Relaxed structures: ZnTe

Films of ZnTe with (11-20) faces were cut to different thicknesses. Each has the bulk's composition, and bare surfaces. The in-plane lattice was held at the bulk's, and all atoms relaxed.

ZnTe (P63mc), relaxed in PBE (GPAW):
{"group": "P6_3mc", "cell": {"a": 4.348, "c": 7.154}, "sites": [["Te", "2b", "1/3", "2/3", 0.1256], ["Zn", "2b", "1/3", "2/3", 0.4994]]}

The (11-20) surface of ZnTe (P63mc), 4.4 Å film, relaxed in PBE (GPAW):
8
Lattice="7.1542 0 0 0 7.5304 0 0 0 15.1789" pbc="T T F"
Te 6.126 1.206 6.296
Te 2.549 6.325 6.296
Zn 3.711 0.934 7.24
Zn 0.134 6.597 7.24
Zn 0.134 2.832 7.939
Zn 3.711 4.699 7.939
Te 2.549 2.56 8.883
Te 6.126 4.971 8.883

The (11-20) surface of ZnTe (P63mc), 6.5 Å film, relaxed in PBE (GPAW):
12
Lattice="7.1542 0 0 0 7.5304 0 0 0 17.3578" pbc="T T F"
Te 6.212 1.383 6.345
Te 2.635 6.148 6.345
Zn 3.754 0.864 6.99
Zn 0.177 6.667 6.99
Zn 7.003 2.396 8.679
Te 2.576 2.529 8.679
Te 6.153 5.001 8.679
Zn 3.426 5.135 8.679
Zn 3.754 0.864 10.367
Zn 0.177 6.667 10.367
Te 6.212 1.383 11.013
Te 2.635 6.148 11.013

The (11-20) surface of ZnTe (P63mc), 8.7 Å film, relaxed in PBE (GPAW):
16
Lattice="7.1542 0 0 0 7.5304 0 0 0 19.5368" pbc="T T F"
Te 6.226 1.35 6.32
Te 2.649 6.181 6.32
Zn 3.79 0.856 7.062
Zn 0.213 6.674 7.062
Zn 7.055 2.453 8.572
Zn 3.478 5.077 8.572
Te 2.603 2.522 8.714
Te 6.18 5.009 8.714
Te 6.18 1.244 10.823
Te 2.603 6.287 10.823
Zn 3.478 1.312 10.964
Zn 7.055 6.218 10.964
Zn 0.213 2.909 12.475
Zn 3.79 4.621 12.475
Te 2.649 2.416 13.217
Te 6.226 5.115 13.217

The (11-20) surface of ZnTe (P63mc), 10.9 Å film, relaxed in PBE (GPAW):
20
Lattice="7.1542 0 0 0 7.5304 0 0 0 21.7157" pbc="T T F"
Te 6.249 1.36 6.341
Te 2.672 6.17 6.341
Zn 3.809 0.854 7.047
Zn 0.232 6.677 7.047
Zn 7.072 2.45 8.609
Zn 3.495 5.08 8.609
Te 2.614 2.53 8.681
Te 6.191 5.001 8.681
Zn 3.504 1.265 10.858
Te 6.193 1.265 10.858
Te 2.616 6.265 10.858
Zn 7.081 6.266 10.858
Te 2.614 2.53 13.035
Te 6.191 5.001 13.035
Zn 7.072 2.45 13.106
Zn 3.495 5.08 13.106
Zn 3.809 0.854 14.669
Zn 0.232 6.677 14.669
Te 6.249 1.36 15.375
Te 2.672 6.17 15.375
